Relaxed structures: SiGe

In SiGe, one Si atom in 27 was replaced by Li, Ni or Cu. All runs used one cell of 54 atoms, in which the atoms and the lattice relaxed.

SiGe (F-43m), relaxed in r2SCAN+rVV10:
{"group": "F-43m", "cell": {"a": 5.532}, "sites": [["Ge", "4a", 0, 0, 0], ["Si", "4d", 0.25, 0.25, 0.75]]}

Li substituting for Si in SiGe (F-43m), 1 in 27, spin-polarized, relaxed in r2SCAN:
{"group": "F-43m", "cell": {"a": 16.654}, "sites": [["Ge", "4a", 0, 0, 0], ["Ge", "16e", 0.1643, 0.1643, 0.6643], ["Ge", "16e", 0.1668, 0.1668, 0.3332], ["Ge", "24f", 0, 0, 0.3333], ["Ge", "48h", 0.0002, 0.1667, 0.8333], ["Li", "4d", 0.25, 0.25, 0.75], ["Si", "16e", 0.0834, 0.0834, 0.0834], ["Si", "16e", 0.0834, 0.0834, 0.4166], ["Si", "24g", 0.0831, 0.25, 0.25], ["Si", "48h", 0.0836, 0.0836, 0.7498]]}

Li substituting for Si in SiGe (F-43m), 1 in 27, spin-polarized, relaxed in PBEsol (doubtful):
{"group": "F-43m", "cell": {"a": 16.633}, "sites": [["Ge", "4a", 0, 0, 0], ["Ge", "16e", 0.165, 0.165, 0.665], ["Ge", "16e", 0.1668, 0.1668, 0.3332], ["Ge", "24f", 0, 0, 0.3333], ["Ge", "48h", 0.0002, 0.1667, 0.8333], ["Li", "4d", 0.25, 0.25, 0.75], ["Si", "16e", 0.0833, 0.0833, 0.0833], ["Si", "16e", 0.0834, 0.0834, 0.4166], ["Si", "24g", 0.0831, 0.25, 0.25], ["Si", "48h", 0.0837, 0.0837, 0.7497]]}

Li substituting for Si in SiGe (F-43m), 1 in 27, spin-polarized, relaxed in r2SCAN+rVV10:
{"group": "F-43m", "cell": {"a": 16.612}, "sites": [["Ge", "4a", 0, 0, 0], ["Ge", "16e", 0.1645, 0.1645, 0.6645], ["Ge", "16e", 0.1668, 0.1668, 0.3332], ["Ge", "24f", 0, 0, "1/3"], ["Ge", "48h", 0.0001, 0.1667, 0.8333], ["Li", "4d", 0.25, 0.25, 0.75], ["Si", "16e", 0.0834, 0.0834, 0.0834], ["Si", "16e", 0.0834, 0.0834, 0.4166], ["Si", "24g", 0.0831, 0.25, 0.25], ["Si", "48h", 0.0837, 0.0837, 0.7498]]}

Ni substituting for Si in SiGe (F-43m), 1 in 27, spin-polarized, relaxed in r2SCAN:
{"group": "F-43m", "cell": {"a": 16.61}, "sites": [["Ge", "4a", 0, 0, 0], ["Ge", "16e", 0.1668, 0.1668, 0.3332], ["Ge", "16e", 0.1698, 0.1698, 0.6698], ["Ge", "24f", 0, 0, 0.3335], ["Ge", "48h", 0.0002, 0.1666, 0.8334], ["Ni", "4d", 0.25, 0.25, 0.75], ["Si", "16e", 0.0833, 0.0833, 0.0833], ["Si", "16e", 0.0834, 0.0834, 0.4166], ["Si", "24g", 0.0831, 0.25, 0.25], ["Si", "48h", 0.0842, 0.0842, 0.75]]}

Ni substituting for Si in SiGe (F-43m), 1 in 27, spin-polarized, relaxed in PBEsol:
{"group": "F-43m", "cell": {"a": 16.59}, "sites": [["Ge", "4a", 0, 0, 0], ["Ge", "16e", 0.1668, 0.1668, 0.3332], ["Ge", "16e", 0.1704, 0.1704, 0.6704], ["Ge", "24f", 0, 0, 0.3335], ["Ge", "48h", 0.0003, 0.1666, 0.8334], ["Ni", "4d", 0.25, 0.25, 0.75], ["Si", "16e", 0.0833, 0.0833, 0.0833], ["Si", "16e", 0.0834, 0.0834, 0.4166], ["Si", "24g", 0.0831, 0.25, 0.25], ["Si", "48h", 0.0844, 0.0844, 0.7499]]}

Ni substituting for Si in SiGe (F-43m), 1 in 27, spin-polarized, relaxed in r2SCAN+rVV10:
{"group": "F-43m", "cell": {"a": 16.568}, "sites": [["Ge", "4a", 0, 0, 0], ["Ge", "16e", 0.1668, 0.1668, 0.3332], ["Ge", "16e", 0.1699, 0.1699, 0.6699], ["Ge", "24f", 0, 0, 0.3335], ["Ge", "48h", 0.0002, 0.1667, 0.8333], ["Ni", "4d", 0.25, 0.25, 0.75], ["Si", "16e", 0.0833, 0.0833, 0.0833], ["Si", "16e", 0.0834, 0.0834, 0.4166], ["Si", "24g", 0.0831, 0.25, 0.25], ["Si", "48h", 0.0843, 0.0843, 0.75]]}

Cu substituting for Si in SiGe (F-43m), 1 in 27, spin-polarized, relaxed in r2SCAN:
{"group": "F-43m", "cell": {"a": 16.625}, "sites": [["Cu", "4d", 0.25, 0.25, 0.75], ["Ge", "4a", 0, 0, 0], ["Ge", "16e", 0.1668, 0.1668, 0.3332], ["Ge", "16e", 0.168, 0.168, 0.668], ["Ge", "24f", 0, 0, 0.3334], ["Ge", "48h", 0.0002, 0.1667, 0.8333], ["Si", "16e", 0.0833, 0.0833, 0.0833], ["Si", "16e", 0.0834, 0.0834, 0.4166], ["Si", "24g", 0.0831, 0.25, 0.25], ["Si", "48h", 0.084, 0.084, 0.7498]]}

Cu substituting for Si in SiGe (F-43m), 1 in 27, spin-polarized, relaxed in PBEsol:
{"group": "F-43m", "cell": {"a": 16.606}, "sites": [["Cu", "4d", 0.25, 0.25, 0.75], ["Ge", "4a", 0, 0, 0], ["Ge", "16e", 0.1668, 0.1668, 0.3332], ["Ge", "16e", 0.1686, 0.1686, 0.6686], ["Ge", "24f", 0, 0, 0.3334], ["Ge", "48h", 0.0003, 0.1667, 0.8333], ["Si", "16e", 0.0833, 0.0833, 0.0833], ["Si", "16e", 0.0834, 0.0834, 0.4166], ["Si", "24g", 0.0831, 0.25, 0.25], ["Si", "48h", 0.0841, 0.0841, 0.7496]]}

Cu substituting for Si in SiGe (F-43m), 1 in 27, spin-polarized, relaxed in r2SCAN+rVV10:
{"group": "F-43m", "cell": {"a": 16.583}, "sites": [["Cu", "4d", 0.25, 0.25, 0.75], ["Ge", "4a", 0, 0, 0], ["Ge", "16e", 0.1668, 0.1668, 0.3332], ["Ge", "16e", 0.1682, 0.1682, 0.6682], ["Ge", "24f", 0, 0, 0.3334], ["Ge", "48h", 0.0002, 0.1667, 0.8333], ["Si", "16e", 0.0833, 0.0833, 0.0833], ["Si", "16e", 0.0834, 0.0834, 0.4166], ["Si", "24g", 0.0831, 0.25, 0.25], ["Si", "48h", 0.084, 0.084, 0.7497]]}
